Relaxed structures: SnSi7C8

Biaxial strain was applied to SnSi7C8 in the (0001) plane. Positive strain is tensile. Indices refer to the conventional cell of the ordered crystal (P3m1). The atoms and the rest of the lattice relaxed, so that the only stress is the imposed one.

SnSi7C8 (P3m1), relaxed in r2SCAN (VASP):
{"group": "P3m1", "cell": {"a": 3.137, "c": 20.645}, "sites": [["C", "1a", 0, 0, 0.2589], ["C", "1a", 0, 0, 0.5021], ["C", "1a", 0, 0, 0.7453], ["C", "1a", 0, 0, 0.9875], ["C", "1b", "1/3", "2/3", 0.1395], ["C", "1b", "1/3", "2/3", 0.6234], ["C", "1c", "2/3", "1/3", 0.3801], ["C", "1c", "2/3", "1/3", 0.8666], ["Si", "1a", 0, 0, 0.3502], ["Si", "1a", 0, 0, 0.5935], ["Si", "1a", 0, 0, 0.8367], ["Si", "1b", "1/3", "2/3", 0.2289], ["Si", "1b", "1/3", "2/3", 0.7151], ["Si", "1c", "2/3", "1/3", 0.4719], ["Si", "1c", "2/3", "1/3", 0.9584], ["Sn", "1a", 0, 0, 0.094]]}

SnSi7C8 (P3m1), -1.6% biaxial strain in the (0001) plane, relaxed in r2SCAN (VASP):
{"group": "P3m1", "cell": {"a": 3.087, "c": 20.712}, "sites": [["C", "1a", 0, 0, 0.2593], ["C", "1a", 0, 0, 0.5024], ["C", "1a", 0, 0, 0.7454], ["C", "1a", 0, 0, 0.9874], ["C", "1b", "1/3", "2/3", 0.1401], ["C", "1b", "1/3", "2/3", 0.6236], ["C", "1c", "2/3", "1/3", 0.3805], ["C", "1c", "2/3", "1/3", 0.8666], ["Si", "1a", 0, 0, 0.3502], ["Si", "1a", 0, 0, 0.5933], ["Si", "1a", 0, 0, 0.8364], ["Si", "1b", "1/3", "2/3", 0.2289], ["Si", "1b", "1/3", "2/3", 0.7148], ["Si", "1c", "2/3", "1/3", 0.4717], ["Si", "1c", "2/3", "1/3", 0.958], ["Sn", "1a", 0, 0, 0.0933]]}

SnSi7C8 (P3m1), -1.6% biaxial strain in the (0001) plane, relaxed in PBE (Quantum ESPRESSO):
{"group": "P3m1", "cell": {"a": 3.104, "c": 20.827}, "sites": [["C", "1a", 0, 0, 0.2594], ["C", "1a", 0, 0, 0.5024], ["C", "1a", 0, 0, 0.7454], ["C", "1a", 0, 0, 0.9872], ["C", "1b", "1/3", "2/3", 0.1403], ["C", "1b", "1/3", "2/3", 0.6236], ["C", "1c", "2/3", "1/3", 0.3806], ["C", "1c", "2/3", "1/3", 0.8665], ["Si", "1a", 0, 0, 0.3503], ["Si", "1a", 0, 0, 0.5933], ["Si", "1a", 0, 0, 0.8363], ["Si", "1b", "1/3", "2/3", 0.2291], ["Si", "1b", "1/3", "2/3", 0.7148], ["Si", "1c", "2/3", "1/3", 0.4718], ["Si", "1c", "2/3", "1/3", 0.9579], ["Sn", "1a", 0, 0, 0.0932]]}

SnSi7C8 (P3m1), -0.8% biaxial strain in the (0001) plane, relaxed in r2SCAN (VASP):
{"group": "P3m1", "cell": {"a": 3.112, "c": 20.679}, "sites": [["C", "1a", 0, 0, 0.2591], ["C", "1a", 0, 0, 0.5022], ["C", "1a", 0, 0, 0.7454], ["C", "1a", 0, 0, 0.9874], ["C", "1b", "1/3", "2/3", 0.1398], ["C", "1b", "1/3", "2/3", 0.6235], ["C", "1c", "2/3", "1/3", 0.3803], ["C", "1c", "2/3", "1/3", 0.8666], ["Si", "1a", 0, 0, 0.3502], ["Si", "1a", 0, 0, 0.5934], ["Si", "1a", 0, 0, 0.8365], ["Si", "1b", "1/3", "2/3", 0.2289], ["Si", "1b", "1/3", "2/3", 0.7149], ["Si", "1c", "2/3", "1/3", 0.4718], ["Si", "1c", "2/3", "1/3", 0.9582], ["Sn", "1a", 0, 0, 0.0937]]}

SnSi7C8 (P3m1), -0.8% biaxial strain in the (0001) plane, relaxed in PBE (Quantum ESPRESSO):
{"group": "P3m1", "cell": {"a": 3.129, "c": 20.788}, "sites": [["C", "1a", 0, 0, 0.2592], ["C", "1a", 0, 0, 0.5023], ["C", "1a", 0, 0, 0.7453], ["C", "1a", 0, 0, 0.9872], ["C", "1b", "1/3", "2/3", 0.1399], ["C", "1b", "1/3", "2/3", 0.6234], ["C", "1c", "2/3", "1/3", 0.3804], ["C", "1c", "2/3", "1/3", 0.8665], ["Si", "1a", 0, 0, 0.3503], ["Si", "1a", 0, 0, 0.5934], ["Si", "1a", 0, 0, 0.8365], ["Si", "1b", "1/3", "2/3", 0.229], ["Si", "1b", "1/3", "2/3", 0.7149], ["Si", "1c", "2/3", "1/3", 0.4719], ["Si", "1c", "2/3", "1/3", 0.9581], ["Sn", "1a", 0, 0, 0.0935]]}

SnSi7C8 (P3m1), +0.8% biaxial strain in the (0001) plane, relaxed in r2SCAN (VASP):
{"group": "P3m1", "cell": {"a": 3.162, "c": 20.613}, "sites": [["C", "1a", 0, 0, 0.2587], ["C", "1a", 0, 0, 0.502], ["C", "1a", 0, 0, 0.7453], ["C", "1a", 0, 0, 0.9875], ["C", "1b", "1/3", "2/3", 0.1392], ["C", "1b", "1/3", "2/3", 0.6233], ["C", "1c", "2/3", "1/3", 0.38], ["C", "1c", "2/3", "1/3", 0.8666], ["Si", "1a", 0, 0, 0.3503], ["Si", "1a", 0, 0, 0.5936], ["Si", "1a", 0, 0, 0.8369], ["Si", "1b", "1/3", "2/3", 0.2288], ["Si", "1b", "1/3", "2/3", 0.7152], ["Si", "1c", "2/3", "1/3", 0.4719], ["Si", "1c", "2/3", "1/3", 0.9586], ["Sn", "1a", 0, 0, 0.0943]]}

SnSi7C8 (P3m1), +0.8% biaxial strain in the (0001) plane, relaxed in PBE (Quantum ESPRESSO):
{"group": "P3m1", "cell": {"a": 3.179, "c": 20.72}, "sites": [["C", "1a", 0, 0, 0.2588], ["C", "1a", 0, 0, 0.502], ["C", "1a", 0, 0, 0.7452], ["C", "1a", 0, 0, 0.9872], ["C", "1b", "1/3", "2/3", 0.1393], ["C", "1b", "1/3", "2/3", 0.6233], ["C", "1c", "2/3", "1/3", 0.38], ["C", "1c", "2/3", "1/3", 0.8664], ["Si", "1a", 0, 0, 0.3504], ["Si", "1a", 0, 0, 0.5937], ["Si", "1a", 0, 0, 0.8368], ["Si", "1b", "1/3", "2/3", 0.229], ["Si", "1b", "1/3", "2/3", 0.7152], ["Si", "1c", "2/3", "1/3", 0.472], ["Si", "1c", "2/3", "1/3", 0.9585], ["Sn", "1a", 0, 0, 0.0941]]}

SnSi7C8 (P3m1), +1.6% biaxial strain in the (0001) plane, relaxed in r2SCAN (VASP):
{"group": "P3m1", "cell": {"a": 3.187, "c": 20.583}, "sites": [["C", "1a", 0, 0, 0.2585], ["C", "1a", 0, 0, 0.5019], ["C", "1a", 0, 0, 0.7453], ["C", "1a", 0, 0, 0.9875], ["C", "1b", "1/3", "2/3", 0.1389], ["C", "1b", "1/3", "2/3", 0.6232], ["C", "1c", "2/3", "1/3", 0.3798], ["C", "1c", "2/3", "1/3", 0.8666], ["Si", "1a", 0, 0, 0.3503], ["Si", "1a", 0, 0, 0.5937], ["Si", "1a", 0, 0, 0.8371], ["Si", "1b", "1/3", "2/3", 0.2288], ["Si", "1b", "1/3", "2/3", 0.7153], ["Si", "1c", "2/3", "1/3", 0.4719], ["Si", "1c", "2/3", "1/3", 0.9588], ["Sn", "1a", 0, 0, 0.0945]]}

SnSi7C8 (P3m1), +1.6% biaxial strain in the (0001) plane, relaxed in PBE (Quantum ESPRESSO):
{"group": "P3m1", "cell": {"a": 3.204, "c": 20.686}, "sites": [["C", "1a", 0, 0, 0.2586], ["C", "1a", 0, 0, 0.5019], ["C", "1a", 0, 0, 0.7452], ["C", "1a", 0, 0, 0.9873], ["C", "1b", "1/3", "2/3", 0.139], ["C", "1b", "1/3", "2/3", 0.6232], ["C", "1c", "2/3", "1/3", 0.3799], ["C", "1c", "2/3", "1/3", 0.8664], ["Si", "1a", 0, 0, 0.3504], ["Si", "1a", 0, 0, 0.5937], ["Si", "1a", 0, 0, 0.837], ["Si", "1b", "1/3", "2/3", 0.229], ["Si", "1b", "1/3", "2/3", 0.7153], ["Si", "1c", "2/3", "1/3", 0.472], ["Si", "1c", "2/3", "1/3", 0.9587], ["Sn", "1a", 0, 0, 0.0944]]}

SnSi7C8 (P3m1), +1.6% biaxial strain in the (0001) plane, other dimensions held, relaxed in r2SCAN (VASP):
{"group": "P3m1", "cell": {"a": 3.187, "c": 20.645}, "sites": [["C", "1a", 0, 0, 0.2586], ["C", "1a", 0, 0, 0.5019], ["C", "1a", 0, 0, 0.7453], ["C", "1a", 0, 0, 0.9875], ["C", "1b", "1/3", "2/3", 0.1389], ["C", "1b", "1/3", "2/3", 0.6232], ["C", "1c", "2/3", "1/3", 0.3798], ["C", "1c", "2/3", "1/3", 0.8666], ["Si", "1a", 0, 0, 0.3502], ["Si", "1a", 0, 0, 0.5936], ["Si", "1a", 0, 0, 0.837], ["Si", "1b", "1/3", "2/3", 0.2287], ["Si", "1b", "1/3", "2/3", 0.7153], ["Si", "1c", "2/3", "1/3", 0.4719], ["Si", "1c", "2/3", "1/3", 0.9588], ["Sn", "1a", 0, 0, 0.0945]]}

SnSi7C8 (P3m1), +1.6% biaxial strain in the (0001) plane, other dimensions held, relaxed in PBE (Quantum ESPRESSO):
{"group": "P3m1", "cell": {"a": 3.204, "c": 20.752}, "sites": [["C", "1a", 0, 0, 0.2587], ["C", "1a", 0, 0, 0.502], ["C", "1a", 0, 0, 0.7452], ["C", "1a", 0, 0, 0.9873], ["C", "1b", "1/3", "2/3", 0.1391], ["C", "1b", "1/3", "2/3", 0.6232], ["C", "1c", "2/3", "1/3", 0.3799], ["C", "1c", "2/3", "1/3", 0.8665], ["Si", "1a", 0, 0, 0.3504], ["Si", "1a", 0, 0, 0.5937], ["Si", "1a", 0, 0, 0.8369], ["Si", "1b", "1/3", "2/3", 0.2289], ["Si", "1b", "1/3", "2/3", 0.7153], ["Si", "1c", "2/3", "1/3", 0.472], ["Si", "1c", "2/3", "1/3", 0.9586], ["Sn", "1a", 0, 0, 0.0944]]}
